Relaxed structures: NaBiAsBr

Sheets with different numbers of (0001) layers were taken from layered NaBiAsBr, stacked as in the bulk. Indices refer to the conventional cell of the ordered crystal (R3m). Each sheet stands free in vacuum, and its atoms and in-plane lattice relaxed.

A sheet of NaBiAsBr (R3m), 1 layer, unstable to distortion according to a learned potential, relaxed in PBE+D3(BJ) (GPAW):
4
Lattice="4.2058 0 0 -2.1029 3.6424 0 0 0 18.2605" pbc="T T F"
Br 0 0 6.874
Na 0 2.428 7.824
As 2.103 1.214 10.198
Bi 0 0 11.679

A sheet of NaBiAsBr (R3m), 2 layers, relaxed in PBE+D3(BJ) (GPAW):
8
Lattice="4.1697 0 0 -2.0848 3.611 0 0 0 26.0712" pbc="T T F"
Br 0 0 6.935
Na 0 2.407 7.989
As 2.085 1.204 10.273
Bi 0 0 11.727
Br 0 2.407 14.354
Na 2.085 1.204 15.706
As 0 0 17.974
Bi 0 2.407 19.436

A sheet of NaBiAsBr (R3m), 3 layers, relaxed in PBE+D3(BJ) (GPAW):
12
Lattice="4.1484 0 0 -2.0742 3.5926 0 0 0 33.882" pbc="T T F"
Br 0 0 7.05
Na 0 2.395 8.136
As 2.074 1.198 10.407
Bi 0 0 11.866
Br 0 2.395 14.413
Na 2.074 1.198 15.86
As 0 0 17.996
Bi 0 2.395 19.484
Br 2.074 1.198 22.008
Na 0 0 23.457
As 0 2.395 25.656
Bi 2.074 1.198 27.123
